Crystal record: NaAgI2O6 (Pc)

This crystal was modelled from NaLiI2O6 (Pc; itself made from LiIO3 by substitution) by replacing Li by Ag.

How was it computed?
PBEsol: plane-wave DFT (Quantum ESPRESSO), gave the structure
HSE06: hybrid DFT (VASP), at the PBEsol geometry

Computing times, on virtual CPUs of a shared server
Method | k-points | One run
PBEsol (Quantum ESPRESSO) | 5×2×3 | 4.9 min on 8 CPUs
HSE06 (VASP) | 3×1×2 | not given
One run is the wall time to compute the 20-atom cell from scratch, at fixed geometry with those k-points, plus any analysis of its bands, orbitals and charges, which differs between methods.

An atom moved by 1.2 Å as the cell relaxed, so its bonds may not be those that it was built with. Spin-orbit coupling is left out of the properties listed below, though the crystal holds I. The formation energy's elemental references include the I2 molecule.

What does the calculation predict?
Property | Method and value
Band gap (eV) | PBEsol gives 2.12, HSE06 gives 3.49
Formation energy (eV/atom) | PBEsol gives −0.659
Volume per atom (Å³) | PBEsol gives 16.52
Harmonic-mean electron mass (m_e) | PBEsol gives 0.786

In PBEsol the gap is nearly direct; the valence edge is mainly Ag d and O p; the conduction edge is mainly I p and O p. The machine-learned potential MACE-MPA-0 disagrees on the volume per atom, giving 18.74 Å³. Local-orbital PBE+D4 in the program CP2K has no result, as its relaxation didn't settle in 14 steps. Local-orbital PBE+D3 in the program SIESTA has no result, as its relaxation didn't settle in 14 steps.

What is known of its stability?
At 0 K, the machine-learned potential MACE-MPA-0 finds almost no stiffness against one strain.

Where are the atoms?
data_NaAgI2O6
_symmetry_space_group_name_H-M 'Pc'
_symmetry_Int_Tables_number 7
_cell_length_a 5.395
_cell_length_b 10.146
_cell_length_c 7.893
_cell_angle_alpha 90
_cell_angle_beta 130.13
_cell_angle_gamma 90
loop_
_atom_site_label
_atom_site_fract_x
_atom_site_fract_y
_atom_site_fract_z
Ag1 0.1965 0.2402 0.2342
O1 0.9506 0.1433 0.8685
O2 0.234 0.0955 0.5852
O3 0.6532 0.3499 0.4284
O4 0.7485 0.3828 0.035
O5 0.7948 0.093 0.1324
O6 0.1264 0.566 0.3631
Na1 0.3308 0.2325 0.8533
I1 0.8328 0.0246 0.3691
I2 0.6988 0.5356 0.1309